Crystal record: CoIrPd6Zn8 (I4/mmm)

CoIrPd6Zn8 was derived from IrPd3Zn4 (P4/mmm) by replacing 50% of the Ir by Co in an ordered pattern.

Structure relaxed by r2SCAN in the program VASP. Relaxed separately: PBEsol (VASP), the machine-learned potential MACE-MPA-0 and SOGGA (VASP).

Computing times, on virtual CPUs of a shared Intel Xeon server
Method | k-points | One run
r2SCAN (VASP) | 7×7×7 | 5 min on 12 CPUs
PBEsol (VASP) | 7×7×7 | 84 s on 12 CPUs
SOGGA (VASP) | 7×7×7 | 3.1 min on 6 CPUs
SCAN (VASP) | 7×7×7 | 7 min on 12 CPUs
MACE-MPA-0 | n/a | under 1 s on 1 CPU
One run is the wall time to compute the 16-atom cell from scratch, at fixed geometry with those k-points, plus any analysis of its bands, orbitals and charges, which differs between methods.

The properties listed below are for a state with no moment on Co. SOGGA is a GGA for solids, which keeps the gradient expansion to second order. The density of states is a broadened average over interpolated bands, and can be 20% or more from the value at the Fermi level itself.

The crystal is tetragonal (I4/mmm). Its primitive cell in POSCAR format:
CoIrPd6Zn8
1.0
-3.0243 3.0243 0
-3.0243 -3.0243 0
3.0243 0 11.914
Zn Pd Co Ir
8 6 1 1
Direct
0.0584 0.5584 0.1168
0.5584 0.0584 0.1168
0.4416 0.9416 0.8832
0.9416 0.4416 0.8832
0.1862 0.6862 0.3724
0.6862 0.1862 0.3724
0.3138 0.8138 0.6276
0.8138 0.3138 0.6276
0.2502 0.2502 0.5003
0.7498 0.7498 0.4997
0.1231 0.1231 0.2462
0.624 0.624 0.248
0.376 0.376 0.752
0.8769 0.8769 0.7538
0 0 0
0.5 0.5 0

Method | Formation energy (eV/atom) | Volume per atom (Å³) | Bulk modulus (GPa) | Density of states within 0.4 eV of E_F (states/eV per atom)
r2SCAN | −0.456 | 13.62 | n/a | 0.34
PBEsol | −0.442 | 13.40 | n/a | 0.40
MACE-MPA-0 | −0.442 | 14.13 | 132 | n/a
SOGGA | −0.444 | 13.25 | n/a | 0.39

It has no band gap in r2SCAN.

At 0 K, MACE-MPA-0 finds no imaginary vibration in a supercell of 64 atoms.